Relaxed structures: La4SbAs2Te

In La4SbAs2Te, one Te atom in 4 was replaced by Se or Br. All runs used one cell of 32 atoms, in which the atoms and the lattice relaxed.

Se substituting for Te in La4SbAs2Te (P2/m), 1 in 4, relaxed in r2SCAN:
{"group": "C2/m", "cell": {"a": 15.468, "b": 17.861, "c": 8.998, "beta": 125.0}, "sites": [["As", "2c", 0, 0, 0.5], ["As", "2d", 0, 0.5, 0.5], ["As", "4h", 0, 0.2475, 0.5], ["As", "8j", 0.2494, 0.1247, 0.4984], ["La", "4i", 0.2427, 0, 0.7324], ["La", "4i", 0.2484, 0.5, 0.7387], ["La", "8j", 0.005, 0.1218, 0.2649], ["La", "8j", 0.0055, 0.3747, 0.273], ["La", "8j", 0.2419, 0.2494, 0.7315], ["Sb", "8j", 0.25, 0.375, 0.9994], ["Se", "2a", 0, 0, 0], ["Te", "2b", 0, 0.5, 0], ["Te", "4g", 0, 0.2499, 0]]}

Se substituting for Te in La4SbAs2Te (P2/m), 1 in 4, relaxed in PBEsol:
{"group": "C2/m", "cell": {"a": 15.231, "b": 17.593, "c": 8.864, "beta": 124.96}, "sites": [["As", "2c", 0, 0, 0.5], ["As", "2d", 0, 0.5, 0.5], ["As", "4h", 0, 0.2472, 0.5], ["As", "8j", 0.2495, 0.1247, 0.4986], ["La", "4i", 0.2431, 0, 0.7326], ["La", "4i", 0.2487, 0.5, 0.7388], ["La", "8j", 0.005, 0.1217, 0.2638], ["La", "8j", 0.0057, 0.3745, 0.2724], ["La", "8j", 0.2424, 0.2494, 0.7317], ["Sb", "8j", 0.2498, 0.375, 0.9994], ["Se", "2a", 0, 0, 0], ["Te", "2b", 0, 0.5, 0], ["Te", "4g", 0, 0.25, 0]]}

Se substituting for Te in La4SbAs2Te (P2/m), 1 in 4, relaxed in HSE06:
{"group": "C2/m", "cell": {"a": 15.404, "b": 17.785, "c": 8.963, "beta": 124.99}, "sites": [["As", "2c", 0, 0, 0.5], ["As", "2d", 0, 0.5, 0.5], ["As", "4h", 0, 0.2476, 0.5], ["As", "8j", 0.2494, 0.1247, 0.4985], ["La", "4i", 0.2428, 0, 0.7327], ["La", "4i", 0.2483, 0.5, 0.7388], ["La", "8j", 0.0048, 0.1219, 0.2647], ["La", "8j", 0.0054, 0.3747, 0.2728], ["La", "8j", 0.2421, 0.2495, 0.7318], ["Sb", "8j", 0.2499, 0.375, 0.9995], ["Se", "2a", 0, 0, 0], ["Te", "2b", 0, 0.5, 0], ["Te", "4g", 0, 0.25, 0]]}

Br substituting for Te in La4SbAs2Te (P2/m), 1 in 4, relaxed in r2SCAN:
{"group": "C2/m", "cell": {"a": 15.463, "b": 17.862, "c": 9.016, "beta": 124.91}, "sites": [["As", "2c", 0, 0, 0.5], ["As", "2d", 0, 0.5, 0.5], ["As", "4h", 0, 0.249, 0.5], ["As", "8j", 0.2491, 0.1245, 0.498], ["Br", "2a", 0, 0, 0], ["La", "4i", 0.2399, 0.5, 0.729], ["La", "4i", 0.2427, 0, 0.7325], ["La", "8j", 0.0052, 0.3745, 0.2709], ["La", "8j", 0.0058, 0.1257, 0.2741], ["La", "8j", 0.2429, 0.2499, 0.7325], ["Sb", "8j", 0.2487, 0.1245, 0.0001], ["Te", "2b", 0, 0.5, 0], ["Te", "4g", 0, 0.249, 0]]}

Br substituting for Te in La4SbAs2Te (P2/m), 1 in 4, relaxed in PBEsol:
{"group": "C2/m", "cell": {"a": 15.219, "b": 17.596, "c": 8.877, "beta": 124.86}, "sites": [["As", "2c", 0, 0, 0.5], ["As", "2d", 0, 0.5, 0.5], ["As", "4h", 0, 0.2486, 0.5], ["As", "8j", 0.2493, 0.1246, 0.4982], ["Br", "2a", 0, 0, 0], ["La", "4i", 0.2413, 0.5, 0.7303], ["La", "4i", 0.2432, 0, 0.7327], ["La", "8j", 0.0054, 0.3745, 0.2705], ["La", "8j", 0.0058, 0.1251, 0.2722], ["La", "8j", 0.2432, 0.2498, 0.7324], ["Sb", "8j", 0.2489, 0.1246, 0.0002], ["Te", "2b", 0, 0.5, 0], ["Te", "4g", 0, 0.2492, 0]]}

Br substituting for Te in La4SbAs2Te (P2/m), 1 in 4, relaxed in HSE06:
{"group": "C2/m", "cell": {"a": 15.399, "b": 17.789, "c": 8.98, "beta": 124.9}, "sites": [["As", "2c", 0, 0, 0.5], ["As", "2d", 0, 0.5, 0.5], ["As", "4h", 0, 0.2492, 0.5], ["As", "8j", 0.2491, 0.1245, 0.4981], ["Br", "2a", 0, 0, 0], ["La", "4i", 0.2395, 0.5, 0.7288], ["La", "4i", 0.2429, 0, 0.7327], ["La", "8j", 0.0051, 0.3746, 0.2705], ["La", "8j", 0.0057, 0.126, 0.2743], ["La", "8j", 0.2431, 0.25, 0.7328], ["Sb", "8j", 0.2487, 0.1245, 0], ["Te", "2b", 0, 0.5, 0], ["Te", "4g", 0, 0.249, 0]]}
